Relaxed structures: AgAl3

In AgAl3, every Ag atom was replaced by Co, Rh or Pt. Each began in the structure of AgAl3, and the atoms and the lattice relaxed within its symmetry.

AgAl3 (Cmcm), relaxed in r2SCAN (VASP):
{"group": "Cmcm", "cell": {"a": 8.017, "b": 8.04, "c": 4.055}, "sites": [["Ag", "4c", 0, 0.133, 0.25], ["Al", "4c", 0, 0.3778, 0.75], ["Al", "8g", 0.2489, 0.3765, 0.25]]}

AgAl3 (Cmcm), relaxed in PBEsol (VASP):
{"group": "Cmcm", "cell": {"a": 7.992, "b": 8.039, "c": 4.07}, "sites": [["Ag", "4c", 0, 0.1333, 0.25], ["Al", "4c", 0, 0.3776, 0.75], ["Al", "8g", 0.2488, 0.1231, 0.75]]}

AgAl3 (Cmcm), relaxed in BEEF-vdW (VASP):
{"group": "Cmcm", "cell": {"a": 8.12, "b": 8.128, "c": 4.112}, "sites": [["Ag", "4c", 0, 0.1321, 0.25], ["Al", "4c", 0, 0.3785, 0.75], ["Al", "8g", 0.2479, 0.3763, 0.25]]}

AgAl3 (Cmcm), relaxed in LDA (GPAW):
{"group": "Cmcm", "cell": {"a": 7.916, "b": 7.973, "c": 4.036}, "sites": [["Ag", "4c", 0, 0.134, 0.25], ["Al", "4c", 0, 0.3777, 0.75], ["Al", "8g", 0.2481, 0.1227, 0.75]]}

CoAl3 (Cmcm), relaxed in PBEsol (VASP):
{"group": "Cmcm", "cell": {"a": 7.378, "b": 7.888, "c": 3.706}, "sites": [["Al", "4c", 0, 0.3727, 0.75], ["Al", "8g", 0.2244, 0.1195, 0.75], ["Co", "4c", 0, 0.1441, 0.25]]}

CoAl3 (Cmcm), relaxed in BEEF-vdW (VASP):
{"group": "Cmcm", "cell": {"a": 7.448, "b": 7.924, "c": 3.739}, "sites": [["Al", "4c", 0, 0.373, 0.75], ["Al", "8g", 0.2267, 0.1198, 0.75], ["Co", "4c", 0, 0.1443, 0.25]]}

CoAl3 (Cmcm), relaxed in LDA (GPAW):
{"group": "Cmcm", "cell": {"a": 7.315, "b": 7.824, "c": 3.673}, "sites": [["Al", "4c", 0, 0.3725, 0.75], ["Al", "8g", 0.2241, 0.1192, 0.75], ["Co", "4c", 0, 0.1442, 0.25]]}

RhAl3 (Cmcm), relaxed in PBEsol (VASP):
{"group": "Cmcm", "cell": {"a": 7.581, "b": 8.029, "c": 3.795}, "sites": [["Al", "4c", 0, 0.3726, 0.75], ["Al", "8g", 0.2332, 0.1185, 0.75], ["Rh", "4c", 0, 0.1473, 0.25]]}

RhAl3 (Cmcm), relaxed in BEEF-vdW (VASP):
{"group": "Cmcm", "cell": {"a": 7.662, "b": 8.088, "c": 3.823}, "sites": [["Al", "4c", 0, 0.3732, 0.75], ["Al", "8g", 0.2352, 0.1185, 0.75], ["Rh", "4c", 0, 0.1482, 0.25]]}

RhAl3 (Cmcm), relaxed in LDA (GPAW):
{"group": "Cmcm", "cell": {"a": 7.534, "b": 7.983, "c": 3.769}, "sites": [["Al", "4c", 0, 0.3726, 0.75], ["Al", "8g", 0.2333, 0.1182, 0.75], ["Rh", "4c", 0, 0.1478, 0.25]]}

PtAl3 (Cmcm), relaxed in r2SCAN (VASP):
{"group": "Cmcm", "cell": {"a": 7.661, "b": 8.046, "c": 3.869}, "sites": [["Al", "4c", 0, 0.3796, 0.75], ["Al", "8g", 0.2376, 0.1162, 0.75], ["Pt", "4c", 0, 0.155, 0.25]]}

PtAl3 (Cmcm), relaxed in PBEsol (VASP):
{"group": "Cmcm", "cell": {"a": 7.643, "b": 8.085, "c": 3.877}, "sites": [["Al", "4c", 0, 0.38, 0.75], ["Al", "8g", 0.235, 0.1158, 0.75], ["Pt", "4c", 0, 0.1573, 0.25]]}

PtAl3 (Cmcm), relaxed in BEEF-vdW (VASP):
{"group": "Cmcm", "cell": {"a": 7.742, "b": 8.136, "c": 3.901}, "sites": [["Al", "4c", 0, 0.3804, 0.75], ["Al", "8g", 0.2381, 0.1161, 0.75], ["Pt", "4c", 0, 0.1563, 0.25]]}

PtAl3 (Cmcm), relaxed in LDA (GPAW):
{"group": "Cmcm", "cell": {"a": 7.601, "b": 8.024, "c": 3.847}, "sites": [["Al", "4c", 0, 0.3798, 0.75], ["Al", "8g", 0.2358, 0.1156, 0.75], ["Pt", "4c", 0, 0.1563, 0.25]]}

CoAl3 (Cmcm), held on the lattice of AgAl3, relaxed in r2SCAN (VASP):
{"group": "Cmcm", "cell": {"a": 8.018, "b": 8.039, "c": 4.055}, "sites": [["Al", "4c", 0, 0.3723, 0.75], ["Al", "8g", 0.2179, 0.1175, 0.75], ["Co", "4c", 0, 0.1419, 0.25]]}

CoAl3 (Cmcm), held on the lattice of AgAl3, relaxed in PBEsol (VASP):
{"group": "Cmcm", "cell": {"a": 7.989, "b": 8.04, "c": 4.071}, "sites": [["Al", "4c", 0, 0.3747, 0.75], ["Al", "8g", 0.2138, 0.1165, 0.75], ["Co", "4c", 0, 0.1405, 0.25]]}

CoAl3 (Cmcm), held on the lattice of AgAl3, relaxed in BEEF-vdW (VASP):
{"group": "Cmcm", "cell": {"a": 8.121, "b": 8.128, "c": 4.112}, "sites": [["Al", "4c", 0, 0.3727, 0.75], ["Al", "8g", 0.2185, 0.1172, 0.75], ["Co", "4c", 0, 0.1435, 0.25]]}

CoAl3 (Cmcm), held on the lattice of AgAl3, relaxed in LDA (GPAW):
{"group": "Cmcm", "cell": {"a": 7.916, "b": 7.972, "c": 4.036}, "sites": [["Al", "4c", 0, 0.3752, 0.75], ["Al", "8g", 0.2112, 0.1159, 0.75], ["Co", "4c", 0, 0.1397, 0.25]]}
